Magnetic moments of Rb2FeP2O7 (P-421m)

The starting structure is that of K2CuP2O7 (P21212), with Cu replaced by Fe, and K replaced by Rb.

Method
VASP relaxed the atoms and the lattice in PBE+U, with PBE PAW potentials (O, P, Fe_pv, Rb_sv), a 520 eV cutoff, Gaussian smearing of 0.05 eV, U = 5.3 eV on Fe d and 3×3×4 k-points along the computed cell's own vectors. r2SCAN was run once at that geometry, with no U, from the same starting spins. The spins are collinear and spin–orbit coupling is left out, so no moment has an orbital part. An atom's moment is the part within a sphere round it, so the atoms' moments needn't add up to the cell's. In a test, such moments on V to Ni lay typically 0.2 to 0.4 μB from measured ordered moments. In a test, a search of spin orders like the one below ended with antiparallel spins for three in four known antiferromagnets, and with parallel ones for seven in eight ferromagnets.

Computing times, on virtual CPUs of a shared server
Method | k-points | Work | Runs | Total CPU time
PBE+U (VASP) | 3×3×4 | 1 cell of 24 atoms, relaxed | 4 | 72 min
r2SCAN (VASP) | 3×3×4 | 1 cell of 24 atoms, fixed geometry | 1 | 43 min
A total includes any relaxation, mostly from another method's geometry, and further runs for band edges, spin states, other properties or references, whose cells and meshes can differ.

The PBE+U formation energy is against the pure elements, each relaxed by the same method but with no U on Fe. It includes the fitted corrections of Wang et al. (2021) that the Materials Project uses: −0.687 eV for each O and −2.256 eV for each Fe. In a test on known compounds, such values lay typically 0.05 eV per atom from measured enthalpies, and over 0.18 in one case of ten. It doesn't show whether the crystal is stable against other compounds.

Results
Net spin moment of the 24-atom cell: PBE+U gives 0.00 μB, r2SCAN gives 0.00 μB
Formation energy: PBE+U gives −2.559 eV/atom
Volume: PBE+U gives 16.91 Å³ per atom

In PBE+U the state given has antiparallel spins that cancel, and a gap at the computed k-points. Its spins started with sizes of 5 μB on Fe. The crystal was first relaxed from a start with parallel spins, and one other pattern of signs was then tried at that geometry. That lay 2 meV per atom of Fe below the first state, so it was relaxed in its turn and is the one given. The first had parallel spins, with a net moment of 8.00 μB for this cell. So small a difference leaves the true order open. The relaxation kept the symmetry of the atoms and their starting spins. Any distortions of under 0.02 Å were then averaged out. The crystal started in the space group P21212 and ended in P-421m. That change may belong to this one state at 0 K, and need not be seen in a sample.

Structure
The crystal is tetragonal (P-421m). Its 24-atom cell in JSON:
{"lattice_angstrom": [[8.2609, 0.0, 0.0], [0.0, 8.2609, 0.0], [0.0, 0.0, 5.9487]], "species": ["O", "O", "O", "O", "O", "O", "O", "O", "O", "O", "O", "O", "O", "O", "P", "P", "P", "P", "Fe", "Fe", "Rb", "Rb", "Rb", "Rb"], "fractional": [[0.0, 0.5, 0.6252], [0.5, 0.0, 0.3748], [0.7086, 0.4243, 0.6483], [0.2086, 0.0757, 0.3517], [0.2914, 0.5757, 0.6483], [0.7914, 0.9243, 0.3517], [0.4243, 0.2914, 0.3517], [0.9243, 0.2086, 0.6483], [0.5757, 0.7086, 0.3517], [0.0757, 0.7914, 0.6483], [0.1357, 0.6357, 0.28], [0.6357, 0.8643, 0.72], [0.8643, 0.3643, 0.28], [0.3643, 0.1357, 0.72], [0.1328, 0.6328, 0.5337], [0.6328, 0.8672, 0.4663], [0.8672, 0.3672, 0.5337], [0.3672, 0.1328, 0.4663], [0.5, 0.5, 0.5], [0.0, 0.0, 0.5], [0.8334, 0.6666, 0.0107], [0.3334, 0.8334, 0.9893], [0.1666, 0.3334, 0.0107], [0.6666, 0.1666, 0.9893]]}

Spin moments in μB, in the same order of atoms:
PBE+U: 0.00 0.00 0.02 −0.02 0.02 −0.02 0.02 −0.02 0.02 −0.02 0.00 0.00 0.00 0.00 0.00 0.00 0.00 0.00 3.74 −3.74 0.00 0.00 0.00 0.00
r2SCAN: 0.00 0.00 0.04 −0.04 0.04 −0.04 0.04 −0.04 0.04 −0.04 0.00 0.00 0.00 0.00 0.00 0.00 0.00 0.00 3.64 −3.64 0.00 0.00 0.00 0.00